Relaxed structures: NpNi2Si2

In NpNi2Si2, every Ni atom was replaced by Mn, Co or Pd. Each began in the structure of NpNi2Si2, and the atoms and the lattice relaxed within its symmetry.

NpNi2Si2 (I4/mmm), spin-polarized, relaxed in LDA (our DFT code):
{"group": "I4/mmm", "cell": {"a": 3.843, "c": 9.496}, "sites": [["Ni", "4d", 0, 0.5, 0.25], ["Np", "2a", 0, 0, 0], ["Si", "4e", 0, 0, 0.3759]]}

NpMn2Si2 (P4/mmm), spin-polarized, relaxed in PBEsol (VASP):
{"group": "P4/mmm", "cell": {"a": 3.822, "c": 10.148}, "sites": [["Mn", "4i", 0, 0.5, 0.2536], ["Np", "1a", 0, 0, 0], ["Np", "1d", 0.5, 0.5, 0.5], ["Si", "2g", 0, 0, 0.3831], ["Si", "2h", 0.5, 0.5, 0.1184]]}

NpMn2Si2 (P4/mmm), spin-polarized, relaxed in LDA (our DFT code):
{"group": "P4/mmm", "cell": {"a": 3.805, "c": 9.948}, "sites": [["Mn", "4i", 0, 0.5, 0.2532], ["Np", "1a", 0, 0, 0], ["Np", "1d", 0.5, 0.5, 0.5], ["Si", "2g", 0, 0, 0.3812], ["Si", "2h", 0.5, 0.5, 0.1206]]}

NpMn2Si2 (P4/mmm), spin-polarized, relaxed in r2SCAN (our DFT code) (doubtful):
{"group": "P4/mmm", "cell": {"a": 3.903, "c": 10.548}, "sites": [["Mn", "4i", 0, 0.5, 0.2573], ["Np", "1a", 0, 0, 0], ["Np", "1d", 0.5, 0.5, 0.5], ["Si", "2g", 0, 0, 0.386], ["Si", "2h", 0.5, 0.5, 0.1185]]}

NpCo2Si2 (I4/mmm), spin-polarized, relaxed in PBEsol (VASP):
{"group": "I4/mmm", "cell": {"a": 3.777, "c": 9.792}, "sites": [["Co", "4d", 0, 0.5, 0.25], ["Np", "2a", 0, 0, 0], ["Si", "4e", 0, 0, 0.3746]]}

NpCo2Si2 (I4/mmm), spin-polarized, relaxed in LDA (our DFT code):
{"group": "I4/mmm", "cell": {"a": 3.754, "c": 9.699}, "sites": [["Co", "4d", 0, 0.5, 0.25], ["Np", "2a", 0, 0, 0], ["Si", "4e", 0, 0, 0.374]]}

NpPd2Si2 (I4/mmm), spin-polarized, relaxed in PBEsol (VASP):
{"group": "I4/mmm", "cell": {"a": 3.992, "c": 10.289}, "sites": [["Np", "2a", 0, 0, 0], ["Pd", "4d", 0, 0.5, 0.25], ["Si", "4e", 0, 0, 0.3879]]}

NpPd2Si2 (I4/mmm), spin-polarized, relaxed in LDA (our DFT code):
{"group": "I4/mmm", "cell": {"a": 3.972, "c": 10.186}, "sites": [["Np", "2a", 0, 0, 0], ["Pd", "4d", 0, 0.5, 0.25], ["Si", "4e", 0, 0, 0.3876]]}
